Relaxed structures: Si8C7Ge

In Si8C7Ge, every Si atom was replaced by Sn or Pb. Each began in the structure of Si8C7Ge, and the atoms and the lattice relaxed within its symmetry.

Sn8C7Ge (P3m1), relaxed in rev-vdW-DF2 (VASP):
{"group": "P3m1", "cell": {"a": 3.622, "c": 24.738}, "sites": [["C", "1a", 0, 0, 0.0799], ["C", "1a", 0, 0, 0.6071], ["C", "1a", 0, 0, 0.8435], ["C", "1c", "2/3", "1/3", 0.1985], ["C", "1c", "2/3", "1/3", 0.4889], ["C", "1c", "2/3", "1/3", 0.7254], ["C", "1c", "2/3", "1/3", 0.9617], ["Ge", "1a", 0, 0, 0.3376], ["Sn", "1a", 0, 0, 0.2275], ["Sn", "1a", 0, 0, 0.518], ["Sn", "1a", 0, 0, 0.7544], ["Sn", "1a", 0, 0, 0.9906], ["Sn", "1c", "2/3", "1/3", 0.1087], ["Sn", "1c", "2/3", "1/3", 0.3993], ["Sn", "1c", "2/3", "1/3", 0.6363], ["Sn", "1c", "2/3", "1/3", 0.8725]]}

Pb8C7Ge (P3m1), unstable to distortion according to a learned potential, relaxed in rev-vdW-DF2 (VASP):
{"group": "P3m1", "cell": {"a": 3.797, "c": 26.038}, "sites": [["C", "1a", 0, 0, 0.0794], ["C", "1a", 0, 0, 0.608], ["C", "1a", 0, 0, 0.8437], ["C", "1c", "2/3", "1/3", 0.1975], ["C", "1c", "2/3", "1/3", 0.4892], ["C", "1c", "2/3", "1/3", 0.7258], ["C", "1c", "2/3", "1/3", 0.9616], ["Ge", "1a", 0, 0, 0.3372], ["Pb", "1a", 0, 0, 0.2265], ["Pb", "1a", 0, 0, 0.5191], ["Pb", "1a", 0, 0, 0.7547], ["Pb", "1a", 0, 0, 0.99], ["Pb", "1c", "2/3", "1/3", 0.1077], ["Pb", "1c", "2/3", "1/3", 0.4003], ["Pb", "1c", "2/3", "1/3", 0.637], ["Pb", "1c", "2/3", "1/3", 0.8723]]}
